Orthorhombic BaNb2O6 from first principles

The starting structure is Crystallography Open Database 1534920.

Structure relaxed by HSE06 in our DFT code. Also run on that structure: LAK (VASP). Relaxed separately: r2SCAN (our DFT code) and the machine-learned potential PET-OMat-S+D3(BJ).

Computing times, on virtual CPUs of a shared AMD EPYC server
Method | k-points | One run
HSE06 (our DFT code) | 6×4×2 | 90 s on 2 CPUs
r2SCAN (our DFT code) | 6×4×2 | 37 s on 1 CPU
LAK (VASP) | 6×4×2 | not given
HISS (our DFT code) | 5×3×2 | 58 s on 2 CPUs
PET-OMat-S+D3(BJ) | n/a | under 1 s on 1 CPU
One run is the wall time to compute the 18-atom cell from scratch, at fixed geometry with those k-points, plus any analysis of its bands, orbitals and charges, which differs between methods. Semilocal runs correct the energies, forces and stresses of HISS (our DFT code) for a coarse k-mesh, and a single run's time leaves them out.

{"space_group": "Pbam (No. 55)", "abc_angstrom": [6.103, 10.512, 3.877], "angles": [90, 90, 90], "sites": [["O", "4g", 0.0905, 0.35, 0], ["O", "4h", 0.3834, 0.3018, 0.5], ["O", "4h", 0.304, 0.0387, 0.5], ["Nb", "4h", 0.0423, 0.3492, 0.5], ["Ba", "2a", 0, 0, 0]]}

Nb has 6 O at 1.86 to 2.20 Å.

Property | Method and value
Band gap (eV) | HSE06 gives 4.14, r2SCAN gives 3.09, LAK gives 3.27
Formation energy (eV/atom) | HSE06 gives −2.958, r2SCAN gives −3.123
Volume per atom (Å³) | HSE06 gives 13.82, r2SCAN gives 13.89, PET-OMat-S+D3(BJ) gives 14.26
Bulk modulus (GPa) | PET-OMat-S+D3(BJ) gives 117
Harmonic-mean electron mass (m_e) | r2SCAN gives 1.006, LAK gives 0.931
Shear modulus (GPa) | PET-OMat-S+D3(BJ) gives 56
Debye temperature from elasticity (K) | PET-OMat-S+D3(BJ) gives 441
Highest TO phonon at Γ (cm⁻¹) | HSE06 gives 861, r2SCAN gives 837, PET-OMat-S+D3(BJ) gives 821

In HSE06 the gap is indirect. Local-orbital PBEsol in the program CP2K disagrees on the harmonic-mean electron mass, giving 1.282 m_e.

At 0 K, HSE06 finds a vibration that is very soft or unstable, though PBEsol in our DFT code finds no imaginary vibration at the zone centre.